Relaxed structures: TaNb2N3

The amount of C in TaNb2N3 was varied, by putting it in place of one N atom (next to 3 Nb and 3 Ta) in cells of 24 and 12 atoms. In each cell the atoms and the lattice relaxed.

C substituting for N (next to 3 Nb and 3 Ta) in TaNb2N3 (P-6m2), 8.33% C, relaxed in PBE (GPAW):
{"group": "P3m1", "cell": {"a": 5.923, "c": 8.636}, "sites": [["C", "1a", 0, 0, 0.6673], ["N", "1a", 0, 0, 0.0007], ["N", "1a", 0, 0, 0.3325], ["N", "3d", 0.0001, 0.5001, 0.6662], ["N", "3d", 0.5008, 0.0016, 0.3327], ["N", "3d", 0.5009, 0.0018, 0.0011], ["Nb", "1c", "2/3", "1/3", 0.1661], ["Nb", "1c", "2/3", "1/3", 0.8337], ["Nb", "3d", 0.1665, 0.3329, 0.8333], ["Nb", "3d", 0.1666, 0.3333, 0.1661], ["Ta", "1c", "2/3", "1/3", 0.4999], ["Ta", "3d", 0.1663, 0.3326, 0.5006]]}

C substituting for N (next to 3 Nb and 3 Ta) in TaNb2N3 (P-6m2), 16.7% C, relaxed in PBE (GPAW):
12
Lattice="2.9692 0 0 -1.4846 2.5714 0 0 0 17.2699" pbc="T T T"
Nb 1.485 0.857 1.434
N 0 1.714 2.845
Ta 1.485 0.857 4.332
C 0 1.714 5.758
Nb 1.485 0.857 7.186
N 0 1.714 8.672
Nb 1.485 0.857 10.068
N 0 1.714 11.523
Ta 1.485 0.857 12.951
N 0 1.714 14.389
Nb 1.485 0.857 15.834
N 0 1.714 17.261
